Relaxed structures: PtZn3

In PtZn3, one Pt atom in 9 was replaced by Pd, Ag or Ir. All runs used one cell of 36 atoms, in which the atoms and the lattice relaxed.

PtZn3 (I4/mmm), relaxed in HISS:
{"group": "I4/mmm", "cell": {"a": 3.741, "c": 8.044}, "sites": [["Pt", "2a", 0, 0, 0], ["Zn", "2b", 0, 0, 0.5], ["Zn", "4d", 0, 0.5, 0.25]]}

Pd substituting for Pt in PtZn3 (I4/mmm), 1 in 9, relaxed in r2SCAN:
{"group": "I4/mmm", "cell": {"a": 11.222, "c": 7.96}, "sites": [["Pd", "2a", 0, 0, 0], ["Pt", "8h", 0.1674, 0.1674, 0.5], ["Pt", "8i", 0, 0.3311, 0], ["Zn", "2b", 0, 0, 0.5], ["Zn", "4d", 0, 0.5, 0.25], ["Zn", "8h", 0.1662, 0.1662, 0], ["Zn", "8j", 0, 0.3344, 0.5], ["Zn", "16k", 0.1666, 0.3334, 0.25], ["Zn", "16n", 0, 0.1662, 0.2516]]}

Pd substituting for Pt in PtZn3 (I4/mmm), 1 in 9, relaxed in PBEsol:
{"group": "I4/mmm", "cell": {"a": 11.175, "c": 7.918}, "sites": [["Pd", "2a", 0, 0, 0], ["Pt", "8h", 0.1672, 0.1672, 0.5], ["Pt", "8i", 0, 0.3316, 0], ["Zn", "2b", 0, 0, 0.5], ["Zn", "4d", 0, 0.5, 0.25], ["Zn", "8h", 0.1662, 0.1662, 0], ["Zn", "8j", 0, 0.3342, 0.5], ["Zn", "16k", 0.1666, 0.3334, 0.25], ["Zn", "16n", 0, 0.1662, 0.2511]]}

Pd substituting for Pt in PtZn3 (I4/mmm), 1 in 9, relaxed in HSE06:
{"group": "I4/mmm", "cell": {"a": 11.276, "c": 8.076}, "sites": [["Pd", "2a", 0, 0, 0], ["Pt", "8h", 0.1677, 0.1677, 0.5], ["Pt", "8i", 0, 0.3304, 0], ["Zn", "2b", 0, 0, 0.5], ["Zn", "4d", 0, 0.5, 0.25], ["Zn", "8h", 0.1661, 0.1661, 0], ["Zn", "8j", 0, 0.3349, 0.5], ["Zn", "16k", 0.1666, 0.3334, 0.25], ["Zn", "16n", 0, 0.1664, 0.2526]]}

Pd substituting for Pt in PtZn3 (I4/mmm), 1 in 9, relaxed in HISS:
{"group": "I4/mmm", "cell": {"a": 11.216, "c": 8.057}, "sites": [["Pd", "2a", 0, 0, 0], ["Pt", "8h", 0.1678, 0.1678, 0.5], ["Pt", "8i", 0, 0.3301, 0], ["Zn", "2b", 0, 0, 0.5], ["Zn", "4d", 0, 0.5, 0.25], ["Zn", "8h", 0.1661, 0.1661, 0], ["Zn", "8j", 0, 0.3351, 0.5], ["Zn", "16k", 0.1666, 0.3334, 0.25], ["Zn", "16n", 0, 0.1665, 0.253]]}

Ag substituting for Pt in PtZn3 (I4/mmm), 1 in 9, relaxed in r2SCAN:
{"group": "I4/mmm", "cell": {"a": 11.254, "c": 7.966}, "sites": [["Ag", "2a", 0, 0, 0], ["Pt", "8h", 0.1668, 0.1668, 0.5], ["Pt", "8i", 0, 0.3297, 0], ["Zn", "2b", 0, 0, 0.5], ["Zn", "4d", 0, 0.5, 0.25], ["Zn", "8h", 0.169, 0.169, 0], ["Zn", "8j", 0, 0.3361, 0.5], ["Zn", "16k", 0.1664, 0.3336, 0.25], ["Zn", "16n", 0, 0.1682, 0.2551]]}

Ag substituting for Pt in PtZn3 (I4/mmm), 1 in 9, relaxed in PBEsol:
{"group": "I4/mmm", "cell": {"a": 11.207, "c": 7.922}, "sites": [["Ag", "2a", 0, 0, 0], ["Pt", "8h", 0.1666, 0.1666, 0.5], ["Pt", "8i", 0, 0.3303, 0], ["Zn", "2b", 0, 0, 0.5], ["Zn", "4d", 0, 0.5, 0.25], ["Zn", "8h", 0.1688, 0.1688, 0], ["Zn", "8j", 0, 0.3357, 0.5], ["Zn", "16k", 0.1665, 0.3335, 0.25], ["Zn", "16n", 0, 0.1681, 0.2544]]}

Ag substituting for Pt in PtZn3 (I4/mmm), 1 in 9, relaxed in HSE06:
{"group": "I4/mmm", "cell": {"a": 11.326, "c": 8.063}, "sites": [["Ag", "2a", 0, 0, 0], ["Pt", "8h", 0.1669, 0.1669, 0.5], ["Pt", "8i", 0, 0.3289, 0], ["Zn", "2b", 0, 0, 0.5], ["Zn", "4d", 0, 0.5, 0.25], ["Zn", "8h", 0.1695, 0.1695, 0], ["Zn", "8j", 0, 0.3367, 0.5], ["Zn", "16k", 0.1664, 0.3336, 0.25], ["Zn", "16n", 0, 0.1686, 0.2563]]}

Ag substituting for Pt in PtZn3 (I4/mmm), 1 in 9, relaxed in HISS:
{"group": "I4/mmm", "cell": {"a": 11.269, "c": 8.042}, "sites": [["Ag", "2a", 0, 0, 0], ["Pt", "8h", 0.1669, 0.1669, 0.5], ["Pt", "8i", 0, 0.3287, 0], ["Zn", "2b", 0, 0, 0.5], ["Zn", "4d", 0, 0.5, 0.25], ["Zn", "8h", 0.1695, 0.1695, 0], ["Zn", "8j", 0, 0.3368, 0.5], ["Zn", "16k", 0.1664, 0.3336, 0.25], ["Zn", "16n", 0, 0.1687, 0.2565]]}

Ir substituting for Pt in PtZn3 (I4/mmm), 1 in 9, relaxed in r2SCAN:
{"group": "I4/mmm", "cell": {"a": 11.212, "c": 7.957}, "sites": [["Ir", "2a", 0, 0, 0], ["Pt", "8h", 0.1672, 0.1672, 0.5], ["Pt", "8i", 0, 0.3343, 0], ["Zn", "2b", 0, 0, 0.5], ["Zn", "4d", 0, 0.5, 0.25], ["Zn", "8h", 0.1657, 0.1657, 0], ["Zn", "8j", 0, 0.3321, 0.5], ["Zn", "16k", 0.1667, 0.3333, 0.25], ["Zn", "16n", 0, 0.1654, 0.2478]]}

Ir substituting for Pt in PtZn3 (I4/mmm), 1 in 9, relaxed in PBEsol:
{"group": "I4/mmm", "cell": {"a": 11.164, "c": 7.919}, "sites": [["Ir", "2a", 0, 0, 0], ["Pt", "8h", 0.1672, 0.1672, 0.5], ["Pt", "8i", 0, 0.3341, 0], ["Zn", "2b", 0, 0, 0.5], ["Zn", "4d", 0, 0.5, 0.25], ["Zn", "8h", 0.1657, 0.1657, 0], ["Zn", "8j", 0, 0.3323, 0.5], ["Zn", "16k", 0.1666, 0.3334, 0.25], ["Zn", "16n", 0, 0.1654, 0.248]]}

Ir substituting for Pt in PtZn3 (I4/mmm), 1 in 9, relaxed in HSE06:
{"group": "I4/mmm", "cell": {"a": 11.252, "c": 8.083}, "sites": [["Ir", "2a", 0, 0, 0], ["Pt", "8h", 0.167, 0.167, 0.5], ["Pt", "8i", 0, 0.3345, 0], ["Zn", "2b", 0, 0, 0.5], ["Zn", "4d", 0, 0.5, 0.25], ["Zn", "8h", 0.1656, 0.1656, 0], ["Zn", "8j", 0, 0.332, 0.5], ["Zn", "16k", 0.1667, 0.3333, 0.25], ["Zn", "16n", 0, 0.1653, 0.2471]]}

Ir substituting for Pt in PtZn3 (I4/mmm), 1 in 9, relaxed in HISS:
{"group": "I4/mmm", "cell": {"a": 11.192, "c": 8.063}, "sites": [["Ir", "2a", 0, 0, 0], ["Pt", "8h", 0.167, 0.167, 0.5], ["Pt", "8i", 0, 0.3344, 0], ["Zn", "2b", 0, 0, 0.5], ["Zn", "4d", 0, 0.5, 0.25], ["Zn", "8h", 0.1657, 0.1657, 0], ["Zn", "8j", 0, 0.3321, 0.5], ["Zn", "16k", 0.1667, 0.3333, 0.25], ["Zn", "16n", 0, 0.1653, 0.2469]]}
